La3Cu2Sn2 (Immm)

The starting structure is a calculated one from the Alexandria database (agm005555143).

Method
We optimised the atoms and lattice with plane-wave r2SCAN, keeping the symmetry. We then ran the hybrid HSE06 on the result. For comparison we relaxed it with PBEsol and the machine-learned potential MACE-MPA-0.

Computing times, on virtual CPUs of a shared AMD EPYC server
Method | k-points | One run
r2SCAN | 8×8×8 | 73 s on 6 CPUs
PBEsol | 8×8×8 | 75 s on 4 CPUs
r2SCAN+D3(BJ)-ATM | 8×8×8 | 1.8 min on 2 CPUs
HSE06 | 8×8×8 | 2.7 min on 16 CPUs
MACE-MPA-0 | n/a | under 1 s on 1 CPU
One run is the wall time to compute the 7-atom cell from scratch, at fixed geometry with those k-points, plus any analysis of its bands, orbitals and charges, which differs between methods.

HSE06 tends to make a metal's bands too wide and its moments too large, so a GGA is often nearer to measurement. The density of states is a broadened average over interpolated bands, and can be 20% or more from the value at the Fermi level itself. The spins were started parallel, and another order may lie lower.

Structure
Orthorhombic, Immm (No. 71), with a = 4.464 Å, b = 4.539 Å, c = 19.072 Å
Cu 4i (0, 0, 0.4370)
Sn 4j (1/2, 0, 0.1379)
La 2a (0, 0, 0), 4j (0, 1/2, 0.1815)

Properties
Property | r2SCAN | HSE06 | PBEsol | MACE-MPA-0
Formation energy (eV/atom) | −0.607 | n/a | −0.522 | −0.543
Spin moment per atom (μB) | 0.12 | 0.13 | 0.08 | n/a
Volume per atom (Å³) | 27.60 | n/a | 26.44 | 27.76
Bulk modulus (GPa) | n/a | n/a | 61 | 48
Density of states at E_F (states/eV per atom) | 0.65 | 0.49 | 0.91 | n/a
Shear modulus (GPa) | n/a | n/a | 22 | 19
Debye temperature from elasticity (K) | n/a | n/a | 201 | 184
Highest phonon at Γ (cm⁻¹) | n/a | n/a | 208 | 196

It has no band gap in r2SCAN, and the states at the Fermi level are mainly La d. It has none in HSE06 either.

Stability
At 0 K, PBEsol finds no imaginary vibration at the zone centre.